Relaxed structures: Ti

One point defect at a time was put into pure Ti: Ti vacancy (14-fold site); Ti interstitial; H interstitial. The perfect cell has 36 atoms. Its lattice was held, and the atoms relaxed.

A neutral Ti interstitial in Ti (P6/mmm), 36-atom cell, relaxed in PBEsol:
{"group": "Amm2", "cell": {"a": 8.396, "b": 15.641, "c": 9.031}, "sites": [["Ti", "2a", 0, 0, 0.0294], ["Ti", "2a", 0, 0, 0.4726], ["Ti", "2a", 0, 0, 0.751], ["Ti", "4c", 0.3298, 0, 0.9933], ["Ti", "4c", 0.3298, 0, 0.5086], ["Ti", "4d", 0, 0.2483, 0.2509], ["Ti", "4e", 0.5, 0.0809, 0.251], ["Ti", "4e", 0.5, 0.0862, 0.751], ["Ti", "4e", 0.5, 0.1664, 0.5021], ["Ti", "4e", 0.5, 0.1665, 0.9998], ["Ti", "8f", 0.1688, 0.166, 0.0083], ["Ti", "8f", 0.1688, 0.166, 0.4936], ["Ti", "8f", 0.1712, 0.0834, 0.251], ["Ti", "8f", 0.1939, 0.1028, 0.751], ["Ti", "8f", 0.3375, 0.2436, 0.2509]]}

A neutral H interstitial in Ti (P6/mmm), 36-atom cell, relaxed in PBEsol:
{"group": "Amm2", "cell": {"a": 8.396, "b": 15.641, "c": 9.031}, "sites": [["H", "2a", 0, 0, 0.7818], ["Ti", "2a", 0, 0, 0.005], ["Ti", "2a", 0, 0, 0.4921], ["Ti", "4c", 0.3331, 0, 0.5007], ["Ti", "4c", 0.3338, 0, 0.0008], ["Ti", "4d", 0, 0.25, 0.2493], ["Ti", "4e", 0.5, 0.0833, 0.2505], ["Ti", "4e", 0.5, 0.0841, 0.7504], ["Ti", "4e", 0.5, 0.1666, 0.9999], ["Ti", "4e", 0.5, 0.1667, 0.5008], ["Ti", "8f", 0.1671, 0.1667, 0.4998], ["Ti", "8f", 0.1673, 0.0833, 0.2499], ["Ti", "8f", 0.1674, 0.1668, 0.0002], ["Ti", "8f", 0.1693, 0.085, 0.7501], ["Ti", "8f", 0.3335, 0.2494, 0.2504]]}
